Relaxed structures: Nb4AlC2

In Nb4AlC2, one Al atom in 4 was replaced by Ga or In. All runs used one cell of 28 atoms, in which the atoms and the lattice relaxed.

Nb4AlC2 (started in Cmcm), relaxed in PBEsol (doubtful: it relaxed to a cell whose proportions differ from the given one's by over 8%):
{"group": "P2_1/m", "cell": {"a": 3.262, "b": 11.238, "c": 5.505, "beta": 107.23}, "sites": [["Al", "2e", 0.1076, 0.75, 0.2151], ["C", "4f", 0.3645, 0.5608, 0.7289], ["Nb", "2a", 0, 0, 0], ["Nb", "2e", 0.4148, 0.75, 0.8295], ["Nb", "4f", 0.2623, 0.1066, 0.5246]]}

Ga substituting for Al in Nb4AlC2 (Cmcm), 1 in 4, relaxed in r2SCAN:
28
Lattice="1.6459 5.2901 0 -6.5833 -0.0001 0 3.2916 0 11.2719" pbc="T T T"
Nb -0.001 0 0.009
C -0.001 3.848 0.691
C -3.291 3.853 0.694
Nb -4.934 2.512 1.21
Nb -1.65 2.515 1.213
Ga -3.288 1.128 2.818
Al -0.003 1.132 2.818
Nb -3.285 4.413 2.818
Nb -0.005 4.393 2.818
Nb -1.65 2.515 4.423
Nb 1.65 2.512 4.426
C -0.001 3.848 4.945
C -3.291 3.853 4.942
Nb -0.001 0 5.627
Nb -1.645 5.282 5.657
C -1.646 1.441 6.319
C 1.646 1.439 6.318
Nb -3.292 2.778 6.84
Nb 0 2.776 6.84
Nb -1.646 0.898 8.455
Nb 1.646 0.898 8.453
Al -1.646 4.156 8.451
Al 1.646 4.156 8.457
Nb 0 2.778 10.068
Nb 3.292 2.776 10.068
C -1.646 1.438 10.589
C 1.646 1.441 10.589
Nb 1.647 5.282 11.251

Ga substituting for Al in Nb4AlC2 (Cmcm), 1 in 4, relaxed in PBEsol (doubtful: it relaxed to a cell whose proportions differ from the given one's by over 8%):
28
Lattice="1.6325 5.2552 0 -6.53 0 0 3.265 0 11.2117" pbc="T T T"
Nb -0.001 0 0.008
C -3.264 3.833 0.689
C 0 3.827 0.686
Nb -4.893 2.497 1.201
Nb -1.637 2.499 1.203
Ga -3.262 1.127 2.803
Al -0.003 1.129 2.803
Nb -3.259 4.383 2.803
Nb -0.005 4.365 2.803
Nb -1.637 2.499 4.403
Nb 1.637 2.497 4.405
C -3.264 3.833 4.917
C 0 3.827 4.92
Nb -0.001 0 5.598
Nb -1.631 5.249 5.619
C -1.633 1.426 6.285
C 1.632 1.424 6.285
Nb -3.265 2.758 6.799
Nb 0 2.756 6.799
Nb -1.633 0.892 8.409
Nb 1.632 0.892 8.408
Al -1.633 4.123 8.407
Al 1.632 4.123 8.411
Nb 0 2.758 10.018
Nb 3.265 2.756 10.019
C -1.633 1.424 10.533
C 1.632 1.426 10.533
Nb 1.634 5.249 11.199

Ga substituting for Al in Nb4AlC2 (Cmcm), 1 in 4, relaxed in HSE06:
28
Lattice="1.6388 5.252 0 -6.5545 -0.0002 0 3.2772 0.0001 11.2288" pbc="T T T"
Nb -0.001 0 0.008
C -3.276 3.824 0.691
C -0.001 3.819 0.689
Nb -4.913 2.497 1.2
Nb -1.642 2.499 1.204
Ga -3.275 1.122 2.807
Al -0.001 1.124 2.807
Nb -3.272 4.372 2.807
Nb -0.004 4.356 2.807
Nb -1.642 2.499 4.411
Nb 1.642 2.497 4.414
C -3.276 3.824 4.923
C -0.001 3.819 4.925
Nb -0.001 0 5.607
Nb -1.638 5.245 5.631
C -1.639 1.432 6.297
C 1.638 1.43 6.297
Nb -3.277 2.755 6.812
Nb 0 2.754 6.811
Nb -1.639 0.896 8.422
Nb 1.638 0.896 8.421
Al -1.639 4.126 8.419
Al 1.639 4.126 8.424
Nb 0 2.755 10.031
Nb 3.277 2.754 10.032
C -1.639 1.43 10.546
C 1.639 1.432 10.546
Nb 1.639 5.245 11.212

In substituting for Al in Nb4AlC2 (Cmcm), 1 in 4, relaxed in r2SCAN:
28
Lattice="1.6517 5.3332 0 -6.6047 -0.0006 0 3.3023 0.0003 11.3399" pbc="T T T"
C -3.301 3.889 0.675
C -0.001 3.905 0.662
Nb -4.977 2.563 1.158
Nb -1.626 2.577 1.173
In -3.303 1.125 2.835
Al 0.003 1.155 2.835
Nb -3.344 4.361 2.835
Nb 0.043 4.354 2.835
Nb -1.626 2.577 4.497
Nb 1.627 2.564 4.512
C -3.301 3.889 4.995
C -0.001 3.905 5.008
Nb 0 0.003 5.688
Nb -1.651 5.317 5.743
C -1.65 1.456 6.368
C 1.65 1.451 6.38
Nb -3.301 2.789 6.894
Nb -0.001 2.788 6.905
Nb -1.652 0.902 8.503
Nb 1.651 0.902 8.507
Al -1.651 4.193 8.503
Al 1.651 4.193 8.507
Nb 0.001 2.79 10.115
Nb 3.302 2.789 10.105
C -1.653 1.451 10.63
C 1.652 1.456 10.642
Nb -3.303 0.002 11.322
Nb 1.651 5.317 11.267

In substituting for Al in Nb4AlC2 (Cmcm), 1 in 4, relaxed in PBEsol (doubtful: it relaxed to a cell whose proportions differ from the given one's by over 8%):
28
Lattice="1.6375 5.2987 0 -6.5485 -0.0004 0 3.2743 0.0002 11.2789" pbc="T T T"
C -3.273 3.869 0.67
C 0 3.885 0.657
Nb -4.933 2.546 1.149
Nb -1.614 2.561 1.164
In -3.275 1.12 2.82
Al 0.002 1.151 2.82
Nb -3.317 4.33 2.82
Nb 0.044 4.323 2.82
Nb 1.615 2.547 4.49
Nb -1.614 2.561 4.476
C -3.273 3.869 4.97
C 0 3.885 4.982
Nb 0 0.004 5.657
Nb -1.637 5.287 5.702
C -1.636 1.442 6.334
C 1.635 1.437 6.346
Nb -3.273 2.77 6.853
Nb -0.001 2.77 6.863
Nb -1.638 0.896 8.456
Nb 1.637 0.896 8.462
Al -1.637 4.161 8.458
Al 1.637 4.161 8.46
Nb 0.001 2.77 10.065
Nb 3.273 2.77 10.055
C -1.639 1.437 10.572
C 1.638 1.442 10.585
Nb 1.637 5.287 11.217
Nb -3.275 0.003 11.261

In substituting for Al in Nb4AlC2 (Cmcm), 1 in 4, relaxed in HSE06:
28
Lattice="1.6449 5.2945 0 -6.5775 -0.0006 0 3.2888 0.0003 11.2908" pbc="T T T"
C -3.287 3.859 0.674
C -0.001 3.875 0.662
Nb -4.956 2.548 1.151
Nb -1.619 2.56 1.166
In -3.291 1.121 2.823
Al 0.004 1.147 2.823
Nb -3.328 4.327 2.823
Nb 0.04 4.322 2.823
Nb 1.621 2.549 4.495
Nb -1.619 2.56 4.479
C -3.287 3.859 4.971
C -0.001 3.875 4.983
Nb 0.001 0.004 5.661
Nb -1.645 5.279 5.713
C -1.643 1.446 6.343
C 1.643 1.441 6.354
Nb -3.288 2.764 6.862
Nb -0.001 2.765 6.872
Nb -1.645 0.898 8.465
Nb 1.644 0.899 8.471
Al -1.644 4.16 8.465
Al 1.644 4.161 8.471
Nb 0.001 2.764 10.074
Nb 3.288 2.765 10.065
C -1.646 1.441 10.582
C 1.646 1.446 10.593
Nb 1.644 5.279 11.223
Nb -3.288 0.003 11.275
